Relaxed structures from a DFT study of interstitial W in As2Se3 (P21/c)

They can include metastable forms and reference structures, such as a clean host or a free molecule. Learned potentials proposed many of the starting structures, and made any amorphous part.

A periodic cell (As24Se36W), relaxed in r2SCAN+rVV10 with forces of up to 0.15 eV/Å left:
61
Lattice="0 9.9959 0 0.1042 0 12.0943 12.9675 0 0.0064" pbc="T T T"
As 12.304 6.237 0.09
As 8.068 6.786 0.104
Se 8.754 8.816 1.192
Se 4.124 8.796 1.333
Se 0.528 9.046 1.261
Se 1.923 2.077 1.441
Se 6.27 2.047 1.453
Se 10.598 2.023 1.48
Se 2.322 5.484 1.633
Se 6.508 5.958 1.81
Se 10.94 5.902 2.043
W 0.549 6.81 2.282
As 5.973 8.042 2.87
As 10.248 8.163 2.932
As 2.091 8.67 2.985
As 0.494 3.003 3.177
As 4.89 3.067 3.195
As 9.169 3.05 3.185
Se 4.384 0.948 4.214
Se 8.55 0.941 4.185
Se 12.823 0.883 4.224
Se 4.644 7.033 4.61
Se 8.839 7.11 4.603
Se 12.9 6.787 4.685
Se 2.094 3.76 4.822
Se 10.691 3.83 4.889
Se 6.447 3.877 4.87
As 2.751 1.717 5.879
As 7.069 1.82 5.924
As 11.35 1.754 5.91
As 1.504 8.123 6.041
As 6.024 8.286 6.224
As 10.332 8.214 6.255
Se 2.274 6.129 7.145
Se 6.718 6.237 7.264
Se 10.778 6.16 7.399
Se 12.794 2.912 7.507
Se 4.112 2.95 7.502
Se 8.485 3.01 7.539
Se 4.412 9.082 7.847
Se 13.033 9.019 7.892
Se 8.819 9.16 7.925
As 3.811 6.947 8.81
As 8.276 7.045 8.943
As 12.505 6.933 8.96
As 11.411 1.817 9.198
As 2.732 1.909 9.229
As 7.079 1.976 9.242
Se 2.138 4.035 10.198
Se 10.856 3.968 10.178
Se 6.463 4.088 10.225
Se 2.433 7.899 10.586
Se 6.801 8.041 10.638
Se 11.298 7.963 10.821
Se 12.975 1.078 10.875
Se 4.316 1.161 10.91
Se 8.626 1.19 10.933
As 0.587 3.173 11.886
As 4.947 3.23 11.936
As 9.34 3.243 11.928
As 4.03 6.862 12.089

A periodic cell (As24Se36W, net moment 2 μB), relaxed in r2SCAN+rVV10 with forces of up to 0.15 eV/Å left:
61
Lattice="0 9.9959 0 0.1042 0 12.0943 12.9675 0 0.0064" pbc="T T T"
As 0.029 5.952 0.116
As 8.006 6.71 0.102
As 3.756 6.852 0.084
W 11.296 7.728 0.781
Se 8.868 8.845 1.091
Se 4.369 8.876 1.183
Se 0.218 9.146 1.246
Se 10.503 1.938 1.484
Se 2.041 2.057 1.478
Se 6.222 2.084 1.452
Se 11.337 5.467 1.748
Se 2.032 6.04 1.741
Se 6.525 5.955 1.842
As 5.947 8.075 2.848
As 1.682 8.186 2.913
As 10.335 8.53 2.993
As 0.522 2.987 3.15
As 9.135 3.021 3.207
As 4.816 3.096 3.174
Se 12.887 0.898 4.218
Se 4.266 0.978 4.191
Se 8.476 0.952 4.263
Se 9.049 6.999 4.432
Se 4.543 7.05 4.531
Se 0.228 7.098 4.529
Se 2.03 3.845 4.832
Se 6.371 3.931 4.824
Se 10.711 3.815 4.861
As 2.717 1.809 5.888
As 11.383 1.77 5.916
As 6.987 1.896 5.928
As 6.003 8.219 6.157
As 10.278 8.21 6.157
As 1.613 8.25 6.195
Se 2.252 6.192 7.232
Se 6.568 6.16 7.221
Se 10.917 6.193 7.276
Se 4.099 3.024 7.497
Se 12.779 2.967 7.524
Se 8.452 3.055 7.52
Se 8.64 9.089 7.771
Se 0.089 9.103 7.87
Se 4.471 9.079 7.858
As 3.863 6.963 8.86
As 8.151 7 8.861
As 12.412 7.053 8.993
As 2.74 1.912 9.196
As 11.402 1.884 9.226
As 7.045 2.048 9.227
Se 2.069 3.991 10.205
Se 6.443 4.152 10.241
Se 10.914 4.007 10.281
Se 10.816 8.144 10.487
Se 2.458 8.019 10.585
Se 6.751 7.982 10.623
Se 12.996 0.952 10.788
Se 4.329 1.196 10.881
Se 8.584 1.23 10.892
As 0.606 3.002 11.898
As 4.911 3.269 11.926
As 9.317 3.247 11.959

A periodic cell (As24Se36W, charge -1, net moment 1 μB), relaxed in r2SCAN+rVV10 with forces of up to 0.13 eV/Å left:
61
Lattice="0 9.9959 0 0.1042 0 12.0943 12.9675 0 0.0064" pbc="T T T"
As 12.312 6.74 0.113
As 3.767 6.784 0.127
As 8.04 6.784 0.143
Se 4.331 8.841 1.179
Se 12.938 8.796 1.178
Se 8.709 8.792 1.262
Se 1.909 1.965 1.451
Se 6.29 1.965 1.481
Se 10.612 2.031 1.478
Se 10.837 5.845 1.815
Se 2.204 5.923 1.819
Se 6.389 5.903 1.757
As 1.585 8.038 2.808
As 5.889 7.993 2.841
As 10.173 7.884 2.991
As 4.877 2.989 3.186
As 0.532 3.064 3.155
As 9.257 3.163 3.161
Se 4.268 0.881 4.224
Se 12.823 0.984 4.183
Se 8.768 1.05 4.256
Se 8.569 6.801 4.465
Se 0.208 7.024 4.576
Se 4.475 7.027 4.582
Se 10.875 4.076 4.7
Se 2.123 3.815 4.823
Se 6.386 3.812 4.844
As 2.725 1.754 5.893
As 7.161 1.77 5.931
As 11.348 1.994 5.854
As 1.628 8.211 6.16
As 5.872 8.306 6.158
As 10.767 9.108 6.172
W 9.19 7.342 6.786
Se 2.25 6.17 7.245
Se 6.797 6.213 7.188
Se 11.04 5.873 7.323
Se 12.912 2.945 7.518
Se 4.15 2.961 7.492
Se 8.434 3.13 7.528
Se 9.003 9.656 7.703
Se 12.953 9.009 7.864
Se 4.417 9.076 7.91
As 3.839 6.95 8.911
As 8.36 6.538 9.046
As 12.555 6.88 8.955
As 2.759 1.946 9.224
As 11.409 2.015 9.197
As 7.099 2.016 9.257
Se 2.195 4.053 10.253
Se 6.46 4.085 10.325
Se 10.834 4.117 10.265
Se 6.963 7.99 10.504
Se 11.041 7.93 10.553
Se 2.438 7.969 10.599
Se 4.326 1.112 10.869
Se 8.677 1.201 10.9
Se 12.941 1.166 10.872
As 0.638 3.196 11.943
As 4.952 3.139 11.98
As 9.336 3.249 11.968

A periodic cell (As24Se36W, charge -2), relaxed in r2SCAN+rVV10:
61
Lattice="0 9.9959 0 0.1042 0 12.0943 12.9675 0 0.0064" pbc="T T T"
As 12.285 6.576 0.019
As 8.225 6.915 0.068
W 2.758 7.473 0.85
Se 0.494 8.664 1.084
Se 8.915 8.964 1.135
Se 4.654 8.991 1.195
Se 6.131 2.349 1.439
As 4.128 5.532 1.435
Se 1.878 1.892 1.466
Se 10.5 2.137 1.461
Se 1.643 5.362 1.541
Se 10.785 5.915 1.777
Se 6.862 6.088 1.911
As 10.434 8.075 2.809
As 6.212 8.215 2.89
As 1.962 8.496 2.993
As 0.495 2.971 3.182
As 4.646 3.132 3.207
As 9.112 3.164 3.19
Se 4.314 0.888 4.249
Se 12.797 0.873 4.237
Se 8.498 1.047 4.18
Se 0.468 7.007 4.488
Se 4.733 7.12 4.495
Se 8.989 7.147 4.536
Se 10.716 3.906 4.842
Se 6.281 3.963 4.842
Se 2.03 3.761 4.879
As 2.726 1.681 5.889
As 11.297 1.825 5.887
As 6.96 1.909 5.879
As 1.728 8.177 6.169
As 6.004 8.342 6.207
As 10.436 8.28 6.167
Se 10.95 6.203 7.21
Se 6.707 6.284 7.214
Se 2.392 6.169 7.314
Se 4.064 2.921 7.515
Se 12.747 2.944 7.521
Se 8.387 3.096 7.51
Se 0.14 9.092 7.812
Se 8.904 9.172 7.865
Se 4.488 9.099 7.95
As 12.512 7.019 8.89
As 8.272 7.072 8.883
As 3.921 6.993 9.042
As 2.699 1.806 9.218
As 11.335 1.893 9.224
As 6.945 2.087 9.225
Se 2.103 3.963 10.188
Se 10.801 4.058 10.189
Se 6.308 4.197 10.222
Se 11.1 8.032 10.57
Se 2.347 8.054 10.586
Se 6.83 8.069 10.61
Se 4.308 1.048 10.811
Se 12.857 1.084 10.888
Se 8.512 1.298 10.905
As 0.628 3.183 11.942
As 4.698 3.299 11.866
As 9.236 3.35 11.905

A periodic cell (As24Se36W, charge -2), relaxed in r2SCAN+rVV10 with forces of up to 0.13 eV/Å left:
61
Lattice="0 9.9959 0 0.1042 0 12.0943 12.9675 0 0.0064" pbc="T T T"
As 8.141 6.869 0.069
As 12.518 6.906 0.16
W 2.742 4.397 0.539
Se 3.943 8.452 1.242
Se 0.341 8.908 1.22
Se 8.723 8.877 1.221
Se 6.131 2.038 1.51
Se 10.569 2.212 1.455
Se 2.235 2.057 1.661
Se 6.546 5.925 1.697
Se 10.943 6.012 1.81
Se 1.816 5.504 2.444
As 5.804 7.972 2.725
As 10.38 8.11 2.83
As 1.823 8.017 2.899
As 9.175 3.122 3.233
As 0.594 2.828 3.255
As 4.633 2.948 3.253
Se 8.585 0.975 4.163
Se 4.373 0.768 4.296
Se 12.858 0.763 4.321
Se 4.66 6.905 4.577
Se 9.015 7.069 4.553
Se 0.042 7.153 4.631
Se 6.327 3.785 4.882
Se 10.771 3.835 4.912
Se 2.1 3.592 5.018
As 7.039 1.756 5.902
As 2.818 1.524 6.004
As 11.334 1.752 5.966
As 6.125 8.165 6.089
As 1.523 8.305 6.106
As 10.466 8.24 6.175
Se 2.226 6.235 7.098
Se 6.84 6.149 7.204
Se 10.98 6.202 7.326
Se 4.215 2.802 7.521
Se 8.467 2.913 7.551
Se 12.744 2.918 7.601
Se 4.579 9.075 7.713
Se 8.885 9.144 7.849
Se 0.125 9.147 7.939
As 3.89 6.962 8.703
As 8.338 7.05 8.881
As 12.596 7.026 8.955
As 2.756 1.741 9.203
As 6.997 1.938 9.253
As 11.445 1.922 9.421
Se 10.54 4.087 10.145
Se 2.545 4.21 10.085
Se 6.347 4.059 10.219
Se 2.542 7.862 10.451
Se 6.886 8.071 10.54
Se 11.223 8.122 10.673
Se 4.256 0.978 10.835
Se 8.502 1.188 11
Se 0.149 1.546 11.09
As 0.676 3.997 11.504
As 4.831 3.088 11.949
As 9.147 3.299 11.944
As 4.109 6.45 11.858

A periodic cell (As24Se36W), relaxed in r2SCAN+rVV10 with forces of up to 0.15 eV/Å left:
61
Lattice="0 9.9959 0 0.1042 0 12.0943 12.9675 0 0.0064" pbc="T T T"
As 3.783 6.757 0.121
As 8.033 6.815 0.135
As 12.305 6.761 0.136
Se 4.328 8.825 1.171
Se 12.962 8.814 1.175
Se 8.672 8.823 1.264
Se 1.925 1.95 1.45
Se 6.302 1.933 1.471
Se 10.622 2.062 1.466
Se 6.415 5.898 1.748
Se 2.213 5.907 1.807
Se 10.791 5.893 1.834
As 1.61 8.032 2.786
As 5.883 7.984 2.826
As 10.174 7.951 2.975
As 4.877 2.941 3.168
As 0.572 3.072 3.15
As 9.268 3.161 3.167
Se 4.269 0.848 4.215
Se 12.845 1.01 4.195
Se 8.803 1.04 4.27
Se 8.584 6.831 4.469
Se 0.224 7.014 4.54
Se 4.472 6.996 4.563
Se 10.885 4.088 4.7
Se 2.172 3.806 4.814
Se 6.394 3.77 4.836
As 2.743 1.748 5.896
As 7.158 1.759 5.918
As 11.387 2.044 5.872
As 1.633 8.18 6.126
As 5.849 8.29 6.119
As 10.753 9.109 6.141
W 9.166 7.325 6.812
Se 6.756 6.177 7.138
Se 2.213 6.15 7.237
Se 10.829 5.84 7.413
Se 4.173 2.943 7.495
Se 12.932 3.033 7.527
Se 8.417 3.095 7.535
Se 12.888 8.999 7.795
Se 4.428 9.019 7.901
Se 9.202 9.58 7.874
As 3.822 6.899 8.901
As 8.168 6.596 9.049
As 12.596 6.959 8.976
As 2.766 1.936 9.219
As 11.427 2.079 9.199
As 7.095 1.985 9.27
Se 2.225 4.046 10.25
Se 6.424 4.052 10.315
Se 10.871 4.168 10.306
Se 6.886 8.059 10.523
Se 2.456 7.942 10.593
Se 11.068 7.966 10.561
Se 4.314 1.081 10.869
Se 8.709 1.224 10.907
Se 12.942 1.186 10.861
As 0.667 3.201 11.944
As 4.942 3.106 11.985
As 9.331 3.283 11.969

A periodic cell (As24Se36W, net moment 2 μB), relaxed in r2SCAN+rVV10 with forces of up to 0.10 eV/Å left:
61
Lattice="0 9.9959 0 0.1042 0 12.0943 12.9675 0 0.0064" pbc="T T T"
As 3.76 6.772 0.12
As 8.024 6.791 0.14
As 12.303 6.758 0.137
Se 4.328 8.835 1.177
Se 8.667 8.812 1.249
Se 12.961 8.813 1.172
Se 1.917 1.958 1.447
Se 6.299 1.918 1.476
Se 10.622 2.039 1.475
Se 2.207 5.923 1.81
Se 6.388 5.893 1.754
Se 10.817 5.897 1.848
As 1.608 8.049 2.792
As 5.896 7.99 2.827
As 10.168 7.954 2.965
As 0.571 3.088 3.146
As 4.883 2.936 3.172
As 9.255 3.136 3.168
Se 4.268 0.85 4.227
Se 12.851 1.03 4.197
Se 8.788 1.024 4.273
Se 8.587 6.859 4.457
Se 0.216 7.008 4.533
Se 4.5 7.006 4.594
Se 10.863 4.096 4.694
Se 2.174 3.817 4.811
Se 6.41 3.772 4.833
As 2.735 1.759 5.899
As 7.161 1.774 5.929
As 11.393 2.059 5.873
As 1.625 8.167 6.122
As 5.854 8.308 6.151
As 10.868 9.132 6.172
W 9.138 7.341 6.841
Se 2.211 6.143 7.241
Se 6.754 6.179 7.151
Se 11.021 5.901 7.303
Se 4.17 2.951 7.497
Se 12.942 3.026 7.53
Se 8.432 3.114 7.537
Se 12.854 9.005 7.763
Se 9.228 9.59 7.818
Se 4.401 9.043 7.91
As 3.803 6.918 8.9
As 12.476 6.862 8.973
As 8.211 6.534 9.059
As 2.771 1.936 9.221
As 11.432 2.078 9.197
As 7.09 2.006 9.267
Se 2.229 4.044 10.257
Se 6.431 4.064 10.335
Se 10.83 4.157 10.281
Se 6.907 8.02 10.516
Se 2.415 7.946 10.591
Se 11.027 7.948 10.583
Se 4.322 1.077 10.866
Se 8.682 1.203 10.906
Se 12.939 1.184 10.862
As 0.659 3.204 11.94
As 4.942 3.096 11.992
As 9.333 3.249 11.969

A periodic cell (As24Se36W, charge -2), relaxed in r2SCAN+rVV10:
61
Lattice="0 9.9959 0 0.1042 0 12.0943 12.9675 0 0.0064" pbc="T T T"
As 3.911 6.911 0.042
W 11.4 7.472 0.841
Se 9.132 8.655 1.067
Se 4.598 8.961 1.107
Se 0.331 8.976 1.165
Se 6.151 2.144 1.439
Se 1.786 2.343 1.419
As 12.765 5.522 1.436
Se 10.498 1.888 1.452
Se 10.301 5.352 1.542
Se 6.476 5.922 1.744
Se 2.564 6.076 1.885
As 6.11 8.076 2.789
As 1.895 8.195 2.868
As 10.61 8.493 2.987
As 9.121 2.971 3.169
As 0.305 3.131 3.189
As 4.761 3.166 3.169
Se 8.453 0.876 4.217
Se 12.94 0.88 4.232
Se 4.153 1.044 4.154
Se 9.116 7.01 4.472
Se 0.414 7.099 4.46
Se 4.663 7.139 4.508
Se 6.366 3.906 4.822
Se 1.937 3.959 4.826
Se 10.657 3.755 4.869
As 11.353 1.672 5.872
As 6.953 1.827 5.868
As 2.615 1.9 5.856
As 6.1 8.279 6.143
As 10.371 8.179 6.155
As 1.673 8.335 6.181
Se 6.629 6.2 7.176
Se 2.377 6.28 7.19
Se 11.036 6.172 7.302
Se 8.404 2.945 7.502
Se 12.69 2.912 7.501
Se 4.037 3.087 7.492
Se 8.781 9.1 7.792
Se 4.57 9.176 7.839
Se 0.163 9.098 7.928
As 8.182 7.024 8.856
As 3.946 7.071 8.854
As 12.563 6.994 9.032
As 11.329 1.797 9.206
As 6.993 1.897 9.207
As 2.593 2.081 9.21
Se 10.725 3.955 10.171
Se 6.455 4.061 10.168
Se 1.959 4.197 10.199
Se 6.759 8.039 10.531
Se 10.984 8.049 10.574
Se 2.508 8.062 10.583
Se 12.937 1.043 10.798
Se 8.509 1.086 10.874
Se 4.164 1.297 10.889
As 0.357 3.302 11.849
As 9.251 3.184 11.929
As 4.886 3.353 11.881
As 8.057 6.6 12.068

A periodic cell (As24Se36W, charge -1, net moment 1 μB), relaxed in r2SCAN+rVV10 with forces of up to 0.23 eV/Å left:
61
Lattice="0 9.9959 0 0.1042 0 12.0943 12.9675 0 0.0064" pbc="T T T"
As 7.99 6.677 0.048
As 3.863 6.93 0.067
W 11.388 7.432 0.82
Se 9.042 8.725 1.067
Se 0.33 8.937 1.114
Se 4.509 8.992 1.118
Se 10.546 1.83 1.447
Se 6.171 2.137 1.434
Se 1.848 2.244 1.411
As 12.757 5.509 1.374
Se 10.253 5.328 1.527
Se 6.487 5.985 1.809
Se 2.491 6.101 1.92
As 6.024 8.128 2.809
As 1.841 8.238 2.875
As 10.538 8.433 2.991
As 9.155 2.917 3.163
As 0.339 3.048 3.153
As 4.799 3.165 3.169
Se 8.481 0.853 4.249
Se 12.955 0.854 4.218
Se 4.188 1.058 4.164
Se 9.148 6.985 4.454
Se 0.332 7.161 4.473
Se 4.6 7.153 4.527
Se 10.699 3.744 4.835
Se 1.926 3.938 4.794
Se 6.425 3.91 4.798
As 11.379 1.683 5.871
As 2.635 1.909 5.853
As 6.995 1.852 5.887
As 10.361 8.199 6.174
As 1.65 8.345 6.189
As 6.05 8.311 6.153
Se 6.615 6.231 7.182
Se 2.351 6.278 7.176
Se 10.997 6.18 7.301
Se 12.728 2.924 7.487
Se 8.45 3.001 7.498
Se 4.046 3.112 7.471
Se 8.758 9.11 7.79
Se 0.127 9.073 7.924
Se 4.523 9.171 7.851
As 8.154 7.048 8.873
As 3.908 7.058 8.86
As 12.544 6.965 9.024
As 11.346 1.814 9.178
As 7.039 1.981 9.209
As 2.639 2.075 9.187
Se 10.79 3.941 10.2
Se 6.502 4.121 10.216
Se 1.973 4.162 10.192
Se 2.47 8.046 10.591
Se 6.735 8.049 10.577
Se 10.982 8.049 10.571
Se 12.95 1.021 10.789
Se 8.552 1.08 10.84
Se 4.222 1.301 10.855
As 0.417 3.195 11.838
As 9.295 3.134 11.933
As 4.909 3.346 11.887

A periodic cell (As24Se36W, charge +1, net moment 1 μB), relaxed in r2SCAN+rVV10 with forces of up to 0.12 eV/Å left:
61
Lattice="0 9.9959 0 0.1042 0 12.0943 12.9675 0 0.0064" pbc="T T T"
As 3.746 6.763 0.121
As 8.037 6.796 0.16
As 12.325 6.757 0.181
Se 4.323 8.838 1.158
Se 12.97 8.832 1.172
Se 8.666 8.828 1.256
Se 1.931 1.952 1.443
Se 6.3 1.927 1.466
Se 10.613 2.059 1.452
Se 2.206 5.931 1.821
Se 6.399 5.899 1.755
Se 10.807 5.917 1.88
As 5.878 8.001 2.811
As 1.618 8.069 2.79
As 10.19 7.994 2.962
As 0.577 3.07 3.14
As 4.881 2.941 3.16
As 9.251 3.125 3.164
Se 4.274 0.852 4.212
Se 12.857 1.015 4.198
Se 8.783 1.012 4.266
Se 8.615 6.862 4.49
Se 0.223 7.022 4.526
Se 4.481 7.005 4.571
Se 10.873 4.077 4.69
Se 2.172 3.808 4.807
Se 6.416 3.772 4.824
As 2.75 1.756 5.894
As 7.147 1.774 5.914
As 11.403 2.059 5.873
As 1.646 8.164 6.109
As 5.83 8.322 6.11
As 10.803 9.128 6.193
W 9.182 7.279 6.853
Se 6.747 6.192 7.116
Se 2.207 6.135 7.23
Se 10.939 5.85 7.351
Se 4.179 2.954 7.49
Se 12.939 3.038 7.529
Se 8.435 3.074 7.535
Se 12.877 8.979 7.78
Se 4.41 9.026 7.903
Se 9.217 9.515 7.889
As 3.794 6.904 8.899
As 12.565 6.922 9.014
As 8.11 6.559 9.06
As 2.775 1.94 9.209
As 11.436 2.079 9.199
As 7.075 1.992 9.264
Se 2.236 4.05 10.245
Se 6.413 4.054 10.316
Se 10.851 4.164 10.28
Se 6.896 8.045 10.532
Se 11.07 7.948 10.597
Se 2.407 7.95 10.58
Se 4.318 1.077 10.858
Se 8.68 1.218 10.907
Se 12.946 1.194 10.861
As 0.678 3.208 11.938
As 4.932 3.098 11.987
As 9.31 3.271 11.956

A periodic cell (As48Se72W, charge +4, net moment 2 μB), relaxed in r2SCAN+rVV10:
121
Lattice="0.1042 9.9959 12.0943 -0.1042 9.9959 -12.0943 -12.9675 9.9959 -0.0064" pbc="T T T"
Se -2.501 12.025 -10.626
Se -6.51 15.906 -10.212
As -11.414 18 -9.234
As -3.912 13.018 -8.907
Se -4.49 10.906 -7.879
Se -0.173 10.873 -7.932
Se -12.781 16.989 -7.481
Se -8.51 17.043 -7.525
Se -6.638 13.81 -7.229
Se -2.344 13.79 -7.227
As -10.331 21.748 -6.258
As -1.707 11.701 -6.245
As -5.985 11.774 -6.15
As -7.108 18.294 -5.972
As -2.85 8.298 -5.876
As -11.371 18.246 -5.931
Se -2.204 6.207 -4.886
Se -10.656 16.21 -4.856
Se -6.646 16.242 -4.776
Se -2.164 16.161 -4.822
Se -8.954 13.001 -4.588
Se -4.552 12.997 -4.565
Se -0.326 12.987 -4.625
Se -12.96 19.078 -4.261
Se -4.33 19.083 -4.199
Se -8.607 19.21 -4.248
Se -4.251 9.105 -4.098
As -9.007 17.036 -3.313
As -0.592 6.975 -3.24
As -0.56 16.936 -3.179
As -4.943 16.997 -3.173
As -4.822 6.969 -3.083
As -10.519 22.15 -3.056
As -1.667 11.947 -2.931
As -5.97 21.929 -2.851
As -10.339 12.018 -2.828
As -6.002 12.019 -2.847
Se -10.991 24.206 -1.887
Se -2.282 4.111 -1.828
Se -2.09 13.99 -1.79
Se -10.942 14.129 -1.834
Se -6.552 14.138 -1.834
Se -10.776 17.905 -1.477
Se -6.267 7.982 -1.407
Se -1.892 8.036 -1.443
Se -1.956 17.935 -1.448
Se -6.259 18.057 -1.413
Se -8.963 21.181 -1.367
Se -0.124 1.204 -1.15
Se -8.74 11.244 -1.177
Se -4.43 11.181 -1.197
Se -4.425 21.205 -1.158
Se -12.893 21.166 -1.116
As -3.795 3.275 -0.112
As -3.752 13.196 -0.125
As -12.443 13.252 -0.117
As -8.094 13.283 -0.128
As -8.184 23.211 -0.098
As -12.431 23.333 -0.142
W -10.754 19.962 0.029
As -0.499 6.791 0.119
As -0.539 16.729 0.143
As -4.833 16.803 0.126
As -9.205 26.748 0.143
As -4.883 6.742 0.182
As -9.27 16.759 0.183
Se -8.566 8.815 1.175
Se -4.234 8.808 1.207
Se -4.121 18.826 1.205
Se -0.001 18.773 1.251
Se -12.722 18.852 1.332
Se -8.951 18.957 1.254
Se -6.796 21.967 1.45
Se -2.392 11.945 1.473
Se -11.033 12.016 1.459
Se -6.685 12.059 1.465
Se -10.921 22.081 1.452
Se -2.083 15.821 1.841
Se -6.439 16.023 1.838
Se -1.939 6.003 1.881
Se -10.663 15.811 1.901
Se -10.714 25.885 1.862
As -6.99 8.049 2.837
As -2.564 17.953 2.839
As -2.701 8.076 2.902
As -11.224 17.851 3.069
As -12.478 13 3.159
As -3.756 12.991 3.2
As -8.091 13.056 3.192
As -8.136 23.006 3.242
As -6.305 17.886 3.304
As -12.637 22.951 3.333
Se -8.682 10.929 4.159
Se -4.349 10.907 4.236
Se -0.085 10.791 4.288
Se -8.723 20.901 4.26
Se -4.162 16.906 4.544
Se -4.066 6.997 4.597
Se -12.722 16.928 4.684
Se -8.095 17.038 4.665
Se -10.931 13.804 4.842
Se -2.044 13.754 4.795
Se -6.529 13.821 4.884
Se -10.991 23.779 4.875
As -5.896 11.767 5.921
As -1.582 11.717 6.011
As -10.268 21.746 5.954
As -2.678 8.216 6.216
As -11.322 18.253 6.249
As -6.915 18.342 6.398
Se -10.599 16.201 7.232
Se -6.287 16.227 7.326
Se -8.862 13.052 7.442
Se -4.509 13.001 7.535
Se -0.187 12.983 7.557
Se -12.843 19.071 7.947
Se -8.535 19.129 7.994
As -9.091 16.988 8.956
As -1.598 11.975 9.291
Se -6.629 14.011 10.245
Se -10.526 17.981 10.662

A periodic cell (As48Se72W, charge +2), relaxed in r2SCAN+rVV10:
121
Lattice="0.1042 9.9959 12.0943 -0.1042 9.9959 -12.0943 -12.9675 9.9959 -0.0064" pbc="T T T"
Se -2.512 11.97 -10.631
Se -6.555 15.9 -10.217
As -11.48 18.036 -9.215
As -3.924 12.988 -8.912
Se -4.508 10.892 -7.876
Se -0.237 10.859 -7.867
Se -12.881 17.005 -7.483
Se -8.546 17 -7.503
Se -6.605 13.837 -7.221
Se -2.369 13.791 -7.233
As -6.009 11.778 -6.158
As -1.726 11.756 -6.15
As -10.351 21.705 -6.172
As -2.781 8.248 -5.852
As -11.475 18.235 -5.898
As -7.131 18.246 -5.935
Se -10.838 16.165 -4.863
Se -2.135 6.205 -4.766
Se -6.526 16.183 -4.83
Se -2.409 16.146 -4.739
Se -8.968 12.971 -4.578
Se -4.61 13.003 -4.554
Se -0.317 13.001 -4.581
Se -8.955 22.947 -4.587
Se -8.65 19.074 -4.214
Se -4.299 9.097 -4.137
Se -12.928 19.095 -4.117
Se -4.427 19.1 -4.13
As -9.192 16.918 -3.291
As -0.675 16.897 -3.2
As -4.869 6.975 -3.143
As -0.521 6.979 -3.125
As -4.986 16.962 -3.145
As -10.363 11.935 -2.86
As -6.046 21.961 -2.856
As -6.016 11.964 -2.85
As -1.722 12.005 -2.847
As -10.362 21.967 -2.843
Se -2.289 3.95 -1.918
Se -10.924 24.116 -1.903
Se -10.986 14.031 -1.844
Se -6.641 14.066 -1.838
Se -2.334 14.116 -1.846
Se -10.518 18 -1.462
Se -1.993 17.969 -1.456
Se -6.324 7.95 -1.433
Se -1.771 8.009 -1.257
Se -6.445 17.98 -1.35
Se -8.785 11.152 -1.197
Se -4.447 11.192 -1.172
Se -0.148 11.276 -1.159
Se -4.493 21.146 -1.185
Se -8.785 21.213 -1.16
As -3.793 3.193 -0.156
As -12.509 13.088 -0.169
As -12.465 23.359 -0.174
As -8.154 13.19 -0.128
As -3.831 13.247 -0.118
As -8.117 23.276 -0.14
As -8.986 16.881 -0.032
As -0.734 6.248 0.067
As -9.302 26.715 0.136
As -4.955 6.721 0.156
As -0.608 16.746 0.16
As -4.945 16.751 0.192
Se -12.392 19.006 1.142
Se -8.645 8.782 1.172
Se -4.282 8.794 1.183
Se -4.314 18.804 1.238
Se -12.947 28.798 1.206
Se -8.721 18.826 1.383
Se -11.018 22.221 1.43
Se -11.093 11.91 1.455
Se -6.738 11.977 1.465
Se -2.411 12.039 1.474
Se -6.718 22.043 1.456
Se -10.503 15.557 1.752
Se -6.474 15.893 1.909
Se -2.153 15.905 1.867
Se -10.798 25.908 1.889
Se -1.922 5.981 2.125
W -12.37 16.846 2.212
As -7.077 8.032 2.845
As -2.698 18.021 2.884
As -10.838 18.851 2.868
As -2.834 8.214 2.972
As -6.944 17.969 3.005
As -12.476 12.939 3.185
As -8.151 12.958 3.2
As -3.823 13.043 3.201
As -12.478 23.062 3.192
As -8.081 23.07 3.204
Se -0.111 10.911 4.141
Se -8.727 10.849 4.21
Se -4.431 10.917 4.173
Se -8.589 20.953 4.241
Se -0.007 6.835 4.622
Se -4.188 7.074 4.608
Se -4.082 17.009 4.64
Se -8.381 16.996 4.672
Se -10.897 13.739 4.837
Se -6.599 13.779 4.873
Se -2.263 13.807 4.889
Se -10.89 23.78 4.871
As -5.933 11.74 5.925
As -1.62 11.734 5.886
As -10.228 21.733 5.903
As -11.405 18.135 6.08
As -2.783 8.229 6.28
As -6.993 18.251 6.281
Se -10.716 16.123 7.171
Se -6.329 16.18 7.282
Se -0.206 12.889 7.503
Se -4.52 12.957 7.513
Se 0.046 8.982 7.808
Se -8.587 19.058 7.924
As -9.188 16.93 8.884
As -1.614 11.82 9.192
Se -6.493 14.092 10.227
Se -10.594 17.934 10.611
Se -0.037 11.044 10.853
